Relaxed structures: HfZrNbN3

Films of HfZrNbN3 with (010) faces were cut to different thicknesses. Each has the bulk's composition, and bare surfaces. Indices refer to the conventional cell of the ordered crystal (Imm2). The in-plane lattice was held at the bulk's, and all atoms relaxed.

HfZrNbN3 (Imm2), relaxed in PBEsol (Quantum ESPRESSO):
{"group": "Imm2", "cell": {"a": 3.159, "b": 4.465, "c": 9.544}, "sites": [["Hf", "2b", 0, 0.5, 0.9982], ["N", "2a", 0, 0, 0.3397], ["N", "2a", 0, 0, 0.6607], ["N", "2a", 0, 0, 0.9996], ["Nb", "2b", 0, 0.5, 0.3289], ["Zr", "2b", 0, 0.5, 0.673]]}

The (010) surface of HfZrNbN3 (Imm2), 4.5 Å film, relaxed in PBEsol (Quantum ESPRESSO):
12
Lattice="9.5443 0 0 0 3.1593 0 0 0 15.2322" pbc="T T F"
N 1.535 1.58 6.31
N 7.952 1.58 6.39
Hf 9.512 0 6.5
Zr 3.146 0 6.582
N 4.822 1.58 6.613
Nb 6.437 0 6.72
Nb 1.665 1.58 8.513
N 0.05 0 8.619
Hf 4.74 1.58 8.733
Zr 7.918 1.58 8.651
N 3.18 0 8.842
N 6.307 0 8.922

The (010) surface of HfZrNbN3 (Imm2), 6.7 Å film, relaxed in PBEsol (Quantum ESPRESSO):
18
Lattice="9.5443 0 0 0 3.1593 0 0 0 17.4645" pbc="T T F"
N 1.542 1.58 6.383
N 4.819 1.58 6.44
N 7.955 1.58 6.394
Zr 3.168 0 6.607
Hf 9.54 0 6.625
Nb 6.378 0 6.715
N 0.017 0 8.732
N 3.22 0 8.732
N 6.315 0 8.732
Nb 1.622 1.58 8.732
Hf 4.768 1.58 8.732
Zr 7.923 1.58 8.732
Nb 6.378 0 10.749
Hf 9.54 0 10.839
Zr 3.168 0 10.858
N 4.819 1.58 11.024
N 1.542 1.58 11.082
N 7.955 1.58 11.07

The (010) surface of HfZrNbN3 (Imm2), 8.9 Å film, relaxed in PBEsol (Quantum ESPRESSO):
24
Lattice="9.5443 0 0 0 3.1593 0 0 0 19.6967" pbc="T T F"
N 1.541 1.58 6.353
N 7.957 1.58 6.374
N 4.826 1.58 6.487
Zr 3.17 0 6.579
Hf 9.529 0 6.566
Nb 6.405 0 6.698
N 0.016 0 8.687
N 3.225 0 8.739
Nb 1.641 1.58 8.659
Zr 7.888 1.58 8.705
N 6.291 0 8.821
Hf 4.779 1.58 8.751
Hf 0.007 0 10.946
N 1.518 1.58 10.876
Zr 3.116 0 10.991
Nb 6.413 0 11.038
N 4.788 1.58 11.01
N 7.997 1.58 10.958
Nb 1.632 1.58 12.999
Hf 4.756 1.58 13.13
Zr 7.942 1.58 13.117
N 0.054 0 13.21
N 3.185 0 13.322
N 6.313 0 13.344
